Relaxed structures: GeSi4C4Sn

Biaxial strain was applied to GeSi4C4Sn in the (001) plane. Positive strain is tensile. Indices refer to the conventional cell of the ordered crystal (Imm2). The atoms and the rest of the lattice relaxed, so that the only stress is the imposed one.

GeSi4C4Sn (Imm2), -1% biaxial strain in the (001) plane, relaxed in PBE (VASP):
{"group": "Imm2", "cell": {"a": 3.097, "b": 17.834, "c": 4.679}, "sites": [["C", "4d", 0, 0.1271, 0.9949], ["C", "4d", 0, 0.2924, 0.9986], ["Ge", "2b", 0, 0.5, 0.0889], ["Si", "4d", 0, 0.2063, 0.2578], ["Si", "4d", 0, 0.3716, 0.2677], ["Sn", "2a", 0, 0, 0.123]]}

GeSi4C4Sn (Imm2), +1% biaxial strain in the (001) plane, relaxed in PBE (VASP):
{"group": "Imm2", "cell": {"a": 3.159, "b": 18.194, "c": 4.616}, "sites": [["C", "4d", 0, 0.1275, 0.9941], ["C", "4d", 0, 0.2922, 0.9982], ["Ge", "2b", 0, 0.5, 0.0926], ["Si", "4d", 0, 0.2066, 0.2573], ["Si", "4d", 0, 0.3711, 0.2682], ["Sn", "2a", 0, 0, 0.1219]]}

GeSi4C4Sn (Imm2), +2% biaxial strain in the (001) plane, relaxed in PBE (VASP):
{"group": "Imm2", "cell": {"a": 3.191, "b": 18.374, "c": 4.585}, "sites": [["C", "4d", 0, 0.1278, 0.9936], ["C", "4d", 0, 0.2921, 0.998], ["Ge", "2b", 0, 0.5, 0.0947], ["Si", "4d", 0, 0.2068, 0.257], ["Si", "4d", 0, 0.3709, 0.2685], ["Sn", "2a", 0, 0, 0.1213]]}

GeSi4C4Sn (Imm2), +2% biaxial strain in the (001) plane, other dimensions held, relaxed in PBE (VASP):
{"group": "Imm2", "cell": {"a": 3.191, "b": 18.374, "c": 4.648}, "sites": [["C", "4d", 0, 0.1283, 0.9928], ["C", "4d", 0, 0.2922, 0.9978], ["Ge", "2b", 0, 0.5, 0.0948], ["Si", "4d", 0, 0.2068, 0.2569], ["Si", "4d", 0, 0.3706, 0.269], ["Sn", "2a", 0, 0, 0.1222]]}
